Relaxed structures: BaMgAgGa

Hydrostatic pressure was applied to BaMgAgGa. The atoms and the lattice relaxed at each pressure.

BaMgAgGa (R3m), at 1.5 GPa, relaxed in r2SCAN (VASP):
{"group": "R3m", "cell": {"a": 4.683, "c": 17.26}, "sites": [["Ag", "3a", 0, 0, 0.1906], ["Ba", "3a", 0, 0, 0.0007], ["Ga", "3a", 0, 0, 0.8007], ["Mg", "3a", 0, 0, 0.5004]]}

BaMgAgGa (R3m), at 1.5 GPa, relaxed in PBEsol (VASP):
{"group": "R3m", "cell": {"a": 4.658, "c": 16.799}, "sites": [["Ag", "3a", 0, 0, 0.1914], ["Ba", "3a", 0, 0, 0.0002], ["Ga", "3a", 0, 0, 0.7983], ["Mg", "3a", 0, 0, 0.5024]]}

BaMgAgGa (R3m), at 3 GPa, relaxed in r2SCAN (VASP):
{"group": "R3m", "cell": {"a": 4.643, "c": 16.974}, "sites": [["Ag", "3a", 0, 0, 0.8081], ["Ba", "3a", 0, 0, 0.9994], ["Ga", "3a", 0, 0, 0.2005], ["Mg", "3a", 0, 0, 0.4996]]}

BaMgAgGa (R3m), at 3 GPa, relaxed in PBEsol (VASP):
{"group": "R3m", "cell": {"a": 4.625, "c": 16.446}, "sites": [["Ag", "3a", 0, 0, 0.1931], ["Ba", "3a", 0, 0, 0.0003], ["Ga", "3a", 0, 0, 0.7967], ["Mg", "3a", 0, 0, 0.5024]]}

BaMgAgGa (R3m), at 6 GPa, relaxed in r2SCAN (VASP):
{"group": "R3m", "cell": {"a": 4.579, "c": 16.467}, "sites": [["Ag", "3a", 0, 0, 0.8059], ["Ba", "3a", 0, 0, 0.9994], ["Ga", "3a", 0, 0, 0.2025], ["Mg", "3a", 0, 0, 0.4998]]}

BaMgAgGa (R3m), at 6 GPa, relaxed in PBEsol (VASP):
{"group": "R3m", "cell": {"a": 4.59, "c": 15.672}, "sites": [["Ag", "3a", 0, 0, 0.8037], ["Ba", "3a", 0, 0, 0.9998], ["Ga", "3a", 0, 0, 0.2072], ["Mg", "3a", 0, 0, 0.4969]]}
